Crystal record: NdHf2Rh3Co2 (Pbam)

The starting structure is that of Hf3Rh5 (Pbam), with the Hf on one of its sites replaced by Nd, and the Rh on one of its sites replaced by Co.

VASP relaxed the atoms and the lattice in PBE, with PBE PAW potentials (Co, Rh_pv, Nd_3, Hf_pv), a 520 eV cutoff, Gaussian smearing of 0.1 eV and 5×3×6 k-points along the computed cell's own vectors. The spins are collinear and spin–orbit coupling is left out, so no moment has an orbital part. An atom's moment is the part within a sphere round it, so the atoms' moments needn't add up to the cell's.

Computing times, on virtual CPUs of a shared server
Method | k-points | Work | Runs | Total CPU time
PBE (VASP) | 5×3×6 | 1 cell of 16 atoms, relaxed | 13 | 5.9 h
A total includes any relaxation, mostly from another method's geometry, and further runs for band edges, spin states, other properties or references, whose cells and meshes can differ.

The 4f electrons of Nd are frozen in the core, as in Nd³⁺, so no computed moment includes theirs. By Hund's rules the free ion has 3.27 μB, from spin and orbit together, and a crystal's field can lower that. The PBE formation energy is against the pure elements, each relaxed by the same method, and has no fitted corrections. In a test on known compounds, such values lay typically 0.05 eV per atom from measured enthalpies, and over 0.18 in one case of ten. It doesn't show whether the crystal is stable against other compounds.

The crystal is orthorhombic, Pbam (No. 55), with a = 6.003 Å, b = 10.283 Å, c = 4.374 Å. These and the sites are of the conventional cell, and the computed one has 16 atoms.

Element | Site | Position | Spin moment in PBE, without the 4f electrons of Nd (μB)
Co | 4h | 0.2720, 0.4100, 1/2 | 0.00
Rh | 4g | 0.1888, 0.2601, 0 | 0.00
Rh | 2c | 0, 1/2, 0 | 0.00
Nd | 2a | 0, 0, 0 | 0.00
Hf | 4h | 0.3872, 0.1603, 1/2 | 0.00

Net spin moment of the 16-atom cell, without the 4f electrons of Nd: PBE gives 0.00 μB
Formation energy: PBE gives −0.424 eV/atom
Volume: PBE gives 16.87 Å³ per atom

In PBE the state given has no atom with a moment of 0.1 μB or more, and no gap or one of under 0.1 eV. Its spins started with sizes of 2.5 μB on Co. The crystal was first relaxed from a start with parallel spins, and two other patterns of signs were then tried at that geometry. Both ended with much the same moments as the first. An order that wasn't tried may lie lower. The relaxation kept the symmetry of the atoms and their starting spins. Any distortions of under 0.02 Å were then averaged out.